Ga6Sb3SeS2 (C2/m)

Ga6Sb3SeS2 was derived from Sc2SbSe (R-3m) by replacing Sc by Ga, then replacing 66.7% of the Se by S in an ordered pattern.

Method
The geometry is from PBEsol (420 eV cutoff) under symmetry constraints. Values from the hybrid HISS and the machine-learned potential PET-OMAD-S follow a separate relaxation.

Computing times, on virtual CPUs of a shared AMD EPYC server
Method | k-points | One run
PBEsol | 8×8×7 | 3 min on 2 CPUs
r2SCAN | 8×8×7 | 85 s on 2 CPUs
HISS | 8×8×7 | 1.7 min on 16 CPUs
PET-OMAD-S | n/a | under 1 s on 1 CPU
One run is the wall time to compute the 12-atom cell from scratch, at fixed geometry with those k-points, plus any analysis of its bands, orbitals and charges, which differs between methods.

A machine-learned potential finds that this structure, once disturbed, distorts and gains at least 30 meV per atom. The formation energy's elemental references include the S8 molecule. HISS tends to make a metal's bands too wide and its moments too large, so a GGA is often nearer to measurement. HISS is a doubly range-separated hybrid on PBE, with exact exchange only at middle range. The density of states is a broadened average over interpolated bands, and can be 20% or more from the value at the Fermi level itself.

Properties
Method | Formation energy (eV/atom) | Volume per atom (Å³) | Bulk modulus (GPa) | Density of states within 0.4 eV of E_F (states/eV per atom)
PBEsol | −0.162 | 20.70 | n/a | 0.38
HISS | n/a | 20.96 | n/a | 0.29
PET-OMAD-S | −0.145 | 20.78 | 63 | n/a

It has no band gap in PBEsol, and the states at the Fermi level are mainly Sb p, Ga p and Ga s. It has none in HISS either.

Stability
At 0 K, PBEsol finds no imaginary vibration at the zone centre, though r2SCAN in a DFT program finds it unstable, with imaginary vibration at the zone centre (down to 38i cm⁻¹).

Structure
The crystal is monoclinic (C2/m). Its primitive cell in extended XYZ format, in Å:
12
Lattice="5.7067 3.2843 -0.0014 -5.7158 3.3 0.0029 -1.9068 1.1009 6.6073" pbc="T T T"
Ga -1.859 3.327 4.848
Ga 1.896 3.231 4.847
Ga -5.777 3.335 4.793
Ga -3.812 4.454 1.762
Ga -0.057 4.358 1.76
Ga -1.845 1.065 1.817
Se -3.811 2.2 3.305
S -0.004 2.195 3.304
S -1.912 5.49 3.305
Sb 0 0 0
Sb -1.929 3.259 0.001
Sb 1.92 3.325 0